Relaxed structures: ZnSiN2

Hydrostatic pressure was applied to ZnSiN2. The atoms and the lattice relaxed at each pressure.

ZnSiN2 (R3m), relaxed in MS2 (VASP):
{"group": "R3m", "cell": {"a": 3.046, "c": 15.53}, "sites": [["N", "3a", 0, 0, 0.113], ["N", "3a", 0, 0, 0.633], ["Si", "3a", 0, 0, 0.007], ["Zn", "3a", 0, 0, 0.497]]}

ZnSiN2 (R3m), at 5 GPa, relaxed in r2SCAN (our DFT code):
{"group": "R3m", "cell": {"a": 3.027, "c": 15.416}, "sites": [["N", "3a", 0, 0, 0.1128], ["N", "3a", 0, 0, 0.6325], ["Si", "3a", 0, 0, 0.0067], ["Zn", "3a", 0, 0, 0.4979]]}

ZnSiN2 (R3m), at 5 GPa, relaxed in PBEsol (our DFT code):
{"group": "R3m", "cell": {"a": 3.029, "c": 15.35}, "sites": [["N", "3a", 0, 0, 0.1136], ["N", "3a", 0, 0, 0.632], ["Si", "3a", 0, 0, 0.0064], ["Zn", "3a", 0, 0, 0.4979]]}

ZnSiN2 (R3m), at 5 GPa, relaxed in MS2 (VASP):
{"group": "R3m", "cell": {"a": 3.022, "c": 15.379}, "sites": [["N", "3a", 0, 0, 0.1131], ["N", "3a", 0, 0, 0.6326], ["Si", "3a", 0, 0, 0.0066], ["Zn", "3a", 0, 0, 0.4977]]}

ZnSiN2 (R3m), at 5 GPa, relaxed in PBE+D3(BJ) (SIESTA):
{"group": "R3m", "cell": {"a": 3.035, "c": 15.467}, "sites": [["N", "3a", 0, 0, 0.3683], ["N", "3a", 0, 0, 0.8866], ["Si", "3a", 0, 0, 0.9934], ["Zn", "3a", 0, 0, 0.5017]]}

ZnSiN2 (R3m), at 10 GPa, relaxed in r2SCAN (our DFT code):
{"group": "R3m", "cell": {"a": 3.004, "c": 15.307}, "sites": [["N", "3a", 0, 0, 0.1129], ["N", "3a", 0, 0, 0.6322], ["Si", "3a", 0, 0, 0.0064], ["Zn", "3a", 0, 0, 0.4985]]}

ZnSiN2 (R3m), at 10 GPa, relaxed in MS2 (VASP):
{"group": "R3m", "cell": {"a": 2.999, "c": 15.266}, "sites": [["N", "3a", 0, 0, 0.1132], ["N", "3a", 0, 0, 0.6323], ["Si", "3a", 0, 0, 0.0063], ["Zn", "3a", 0, 0, 0.4981]]}

ZnSiN2 (R3m), at 10 GPa, relaxed in PBE+D3(BJ) (SIESTA):
{"group": "R3m", "cell": {"a": 3.01, "c": 15.357}, "sites": [["N", "3a", 0, 0, 0.1133], ["N", "3a", 0, 0, 0.6316], ["Si", "3a", 0, 0, 0.0063], ["Zn", "3a", 0, 0, 0.4988]]}

ZnSiN2 (R3m), at 15 GPa, relaxed in r2SCAN (our DFT code):
{"group": "R3m", "cell": {"a": 2.983, "c": 15.212}, "sites": [["N", "3a", 0, 0, 0.1129], ["N", "3a", 0, 0, 0.632], ["Si", "3a", 0, 0, 0.0062], ["Zn", "3a", 0, 0, 0.499]]}

ZnSiN2 (R3m), at 15 GPa, relaxed in PBEsol (our DFT code):
{"group": "R3m", "cell": {"a": 2.983, "c": 15.149}, "sites": [["N", "3a", 0, 0, 0.1136], ["N", "3a", 0, 0, 0.6315], ["Si", "3a", 0, 0, 0.006], ["Zn", "3a", 0, 0, 0.4989]]}

ZnSiN2 (R3m), at 15 GPa, relaxed in MS2 (VASP):
{"group": "R3m", "cell": {"a": 2.977, "c": 15.172}, "sites": [["N", "3a", 0, 0, 0.1132], ["N", "3a", 0, 0, 0.632], ["Si", "3a", 0, 0, 0.0061], ["Zn", "3a", 0, 0, 0.4986]]}

ZnSiN2 (R3m), at 15 GPa, relaxed in PBE+D3(BJ) (SIESTA):
{"group": "R3m", "cell": {"a": 2.987, "c": 15.273}, "sites": [["N", "3a", 0, 0, 0.1133], ["N", "3a", 0, 0, 0.6313], ["Si", "3a", 0, 0, 0.0061], ["Zn", "3a", 0, 0, 0.4993]]}
